Relaxed structures: Sc4TeSe5

A uniaxial stress strained Sc4TeSe5 along [100]. Positive strain is tensile. Indices refer to the conventional cell of the ordered crystal (C2). On the hexagonal axes of the simpler crystal in which Se and Te aren't told apart, [100] is of the type <10-10>. The atoms and the rest of the lattice relaxed, so that the only stress is the imposed one.

Sc4TeSe5 (C2), +1.2% uniaxial strain along [100], relaxed in HSE06 (VASP):
{"group": "C2", "cell": {"a": 11.996, "b": 6.812, "c": 7.476, "beta": 123.9}, "sites": [["Sc", "4c", 0.0934, 0.7566, 0.2892], ["Sc", "4c", 0.1033, 0.2442, 0.7768], ["Se", "2b", 0, 0.5624, 0.5], ["Se", "4c", 0.1529, 0.9078, 0.0034], ["Se", "4c", 0.1551, 0.098, 0.4986], ["Te", "2a", 0, 0.4245, 0]]}

Sc4TeSe5 (C2), +1.2% uniaxial strain along [100], relaxed in PBEsol (VASP):
{"group": "C2", "cell": {"a": 11.843, "b": 6.729, "c": 7.422, "beta": 123.7}, "sites": [["Sc", "4c", 0.0914, 0.7562, 0.2843], ["Sc", "4c", 0.1022, 0.2442, 0.7719], ["Se", "2b", 0, 0.5659, 0.5], ["Se", "4c", 0.1547, 0.9108, 0.0044], ["Se", "4c", 0.1574, 0.0964, 0.4978], ["Te", "2a", 0, 0.4189, 0]]}

Sc4TeSe5 (C2), +1.2% uniaxial strain along [100], relaxed in r2SCAN (VASP):
{"group": "C2", "cell": {"a": 11.997, "b": 6.815, "c": 7.499, "beta": 123.78}, "sites": [["Sc", "4c", 0.0929, 0.7567, 0.2881], ["Sc", "4c", 0.1029, 0.2443, 0.7756], ["Se", "2b", 0, 0.5641, 0.5], ["Se", "4c", 0.1537, 0.9086, 0.0031], ["Se", "4c", 0.1561, 0.0969, 0.4992], ["Te", "2a", 0, 0.423, 0]]}

Sc4TeSe5 (C2), +2.4% uniaxial strain along [100], relaxed in HSE06 (VASP):
{"group": "C2", "cell": {"a": 12.138, "b": 6.788, "c": 7.488, "beta": 124.37}, "sites": [["Sc", "4c", 0.0942, 0.7563, 0.2902], ["Sc", "4c", 0.104, 0.2449, 0.778], ["Se", "2b", 0, 0.5636, 0.5], ["Se", "4c", 0.1522, 0.907, 0.0037], ["Se", "4c", 0.1545, 0.0985, 0.4997], ["Te", "2a", 0, 0.423, 0]]}

Sc4TeSe5 (C2), +2.4% uniaxial strain along [100], relaxed in PBEsol (VASP):
{"group": "C2", "cell": {"a": 11.983, "b": 6.705, "c": 7.433, "beta": 124.19}, "sites": [["Sc", "4c", 0.0925, 0.7557, 0.2855], ["Sc", "4c", 0.103, 0.2452, 0.7733], ["Se", "2b", 0, 0.5675, 0.5], ["Se", "4c", 0.1538, 0.9099, 0.0046], ["Se", "4c", 0.1566, 0.0968, 0.4991], ["Te", "2a", 0, 0.4171, 0]]}

Sc4TeSe5 (C2), +2.4% uniaxial strain along [100], relaxed in r2SCAN (VASP):
{"group": "C2", "cell": {"a": 12.139, "b": 6.792, "c": 7.51, "beta": 124.25}, "sites": [["Sc", "4c", 0.0937, 0.7563, 0.2891], ["Sc", "4c", 0.1036, 0.2451, 0.7768], ["Se", "2b", 0, 0.5653, 0.5], ["Se", "4c", 0.153, 0.9078, 0.0035], ["Se", "4c", 0.1554, 0.0974, 0.5003], ["Te", "2a", 0, 0.4215, 0]]}

Sc4TeSe5 (C2), +3.6% uniaxial strain along [100], relaxed in HSE06 (VASP):
{"group": "C2", "cell": {"a": 12.281, "b": 6.764, "c": 7.501, "beta": 124.83}, "sites": [["Sc", "4c", 0.095, 0.756, 0.2911], ["Sc", "4c", 0.1046, 0.2456, 0.7792], ["Se", "2b", 0, 0.5648, 0.5], ["Se", "4c", 0.1515, 0.9063, 0.0042], ["Se", "4c", 0.1539, 0.0989, 0.5009], ["Te", "2a", 0, 0.4215, 0]]}

Sc4TeSe5 (C2), +3.6% uniaxial strain along [100], relaxed in PBEsol (VASP):
{"group": "C2", "cell": {"a": 12.123, "b": 6.682, "c": 7.445, "beta": 124.67}, "sites": [["Sc", "4c", 0.0935, 0.7552, 0.2868], ["Sc", "4c", 0.1037, 0.2462, 0.7748], ["Se", "2b", 0, 0.5691, 0.5], ["Se", "4c", 0.1529, 0.909, 0.005], ["Se", "4c", 0.1558, 0.0973, 0.5004], ["Te", "2a", 0, 0.4155, 0]]}

Sc4TeSe5 (C2), +3.6% uniaxial strain along [100], relaxed in r2SCAN (VASP):
{"group": "C2", "cell": {"a": 12.282, "b": 6.769, "c": 7.522, "beta": 124.7}, "sites": [["Sc", "4c", 0.0945, 0.756, 0.2901], ["Sc", "4c", 0.1043, 0.2458, 0.778], ["Se", "2b", 0, 0.5664, 0.5], ["Se", "4c", 0.1523, 0.9071, 0.0039], ["Se", "4c", 0.1549, 0.0978, 0.5015], ["Te", "2a", 0, 0.4201, 0]]}

Sc4TeSe5 (C2), +3.6% uniaxial strain along [100], other dimensions held, relaxed in HSE06 (VASP):
{"group": "C2", "cell": {"a": 12.281, "b": 6.836, "c": 7.546, "beta": 124.36}, "sites": [["Sc", "4c", 0.0944, 0.7568, 0.2902], ["Sc", "4c", 0.1041, 0.2451, 0.7782], ["Se", "2b", 0, 0.5623, 0.5], ["Se", "4c", 0.1515, 0.9057, 0.0031], ["Se", "4c", 0.1537, 0.0991, 0.5], ["Te", "2a", 0, 0.4245, 0]]}

Sc4TeSe5 (C2), +3.6% uniaxial strain along [100], other dimensions held, relaxed in PBEsol (VASP):
{"group": "C2", "cell": {"a": 12.123, "b": 6.753, "c": 7.491, "beta": 124.14}, "sites": [["Sc", "4c", 0.0929, 0.7563, 0.2859], ["Sc", "4c", 0.1032, 0.2456, 0.7739], ["Se", "2b", 0, 0.5661, 0.5], ["Se", "4c", 0.1529, 0.9081, 0.0036], ["Se", "4c", 0.1557, 0.0976, 0.4994], ["Te", "2a", 0, 0.4188, 0]]}

Sc4TeSe5 (C2), +3.6% uniaxial strain along [100], other dimensions held, relaxed in r2SCAN (VASP):
{"group": "C2", "cell": {"a": 12.282, "b": 6.84, "c": 7.568, "beta": 124.25}, "sites": [["Sc", "4c", 0.0939, 0.7568, 0.2892], ["Sc", "4c", 0.1038, 0.2453, 0.7771], ["Se", "2b", 0, 0.564, 0.5], ["Se", "4c", 0.1523, 0.9065, 0.0028], ["Se", "4c", 0.1547, 0.098, 0.5006], ["Te", "2a", 0, 0.4229, 0]]}
